Relaxed structures: Ag2Cu3NiSn2

A uniaxial stress strained Ag2Cu3NiSn2 along [001]. Positive strain is tensile. Indices refer to the conventional cell of the ordered crystal (Pm). The atoms and the rest of the lattice relaxed, so that the only stress is the imposed one.

Ag2Cu3NiSn2 (Pm), relaxed in PBEsol (VASP):
{"group": "Pm", "cell": {"a": 5.048, "b": 4.359, "c": 5.486, "beta": 90.57}, "sites": [["Ag", "1a", 0.128, 0, 0.2415], ["Ag", "1b", 0.8671, 0.5, 0.752], ["Cu", "1a", 0.6862, 0, 0.5041], ["Cu", "1b", 0.3147, 0.5, 0.0068], ["Cu", "1b", 0.8122, 0.5, 0.2525], ["Ni", "1a", 0.2036, 0, 0.7404], ["Sn", "1a", 0.638, 0, 0.9959], ["Sn", "1b", 0.3502, 0.5, 0.5069]]}

Ag2Cu3NiSn2 (Pm), +1% uniaxial strain along [001], relaxed in PBEsol (VASP):
{"group": "Pm", "cell": {"a": 4.99, "b": 4.372, "c": 5.541, "beta": 90.43}, "sites": [["Ag", "1a", 0.1318, 0, 0.2434], ["Ag", "1b", 0.8628, 0.5, 0.7518], ["Cu", "1a", 0.6843, 0, 0.5036], ["Cu", "1b", 0.3155, 0.5, 0.0057], ["Cu", "1b", 0.8144, 0.5, 0.252], ["Ni", "1a", 0.202, 0, 0.7416], ["Sn", "1a", 0.6419, 0, 0.9954], ["Sn", "1b", 0.3474, 0.5, 0.5066]]}

Ag2Cu3NiSn2 (Pm), +2% uniaxial strain along [001], relaxed in PBEsol (VASP):
{"group": "Pm", "cell": {"a": 4.937, "b": 4.384, "c": 5.596, "beta": 90.34}, "sites": [["Ag", "1a", 0.1351, 0, 0.2447], ["Ag", "1b", 0.8592, 0.5, 0.7518], ["Cu", "1a", 0.6831, 0, 0.5036], ["Cu", "1b", 0.3163, 0.5, 0.0049], ["Cu", "1b", 0.816, 0.5, 0.2518], ["Ni", "1a", 0.2003, 0, 0.7422], ["Sn", "1a", 0.6453, 0, 0.9949], ["Sn", "1b", 0.3448, 0.5, 0.5062]]}

Ag2Cu3NiSn2 (Pm), +3% uniaxial strain along [001], relaxed in PBEsol (VASP):
{"group": "Pm", "cell": {"a": 4.9, "b": 4.384, "c": 5.651, "beta": 90.23}, "sites": [["Ag", "1a", 0.1376, 0, 0.246], ["Ag", "1b", 0.857, 0.5, 0.7513], ["Cu", "1a", 0.6824, 0, 0.5034], ["Cu", "1b", 0.3161, 0.5, 0.0043], ["Cu", "1b", 0.8161, 0.5, 0.2513], ["Ni", "1a", 0.1994, 0, 0.7433], ["Sn", "1a", 0.648, 0, 0.9942], ["Sn", "1b", 0.3433, 0.5, 0.5062]]}

Ag2Cu3NiSn2 (Pm), +3% uniaxial strain along [001], other dimensions held, relaxed in PBEsol (VASP):
{"group": "Pm", "cell": {"a": 5.048, "b": 4.359, "c": 5.651, "beta": 90.59}, "sites": [["Ag", "1a", 0.1281, 0, 0.2415], ["Ag", "1b", 0.8664, 0.5, 0.7518], ["Cu", "1a", 0.688, 0, 0.5059], ["Cu", "1b", 0.3129, 0.5, 0.0056], ["Cu", "1b", 0.8091, 0.5, 0.2532], ["Ni", "1a", 0.2079, 0, 0.7395], ["Sn", "1a", 0.6392, 0, 0.9961], ["Sn", "1b", 0.3483, 0.5, 0.5064]]}
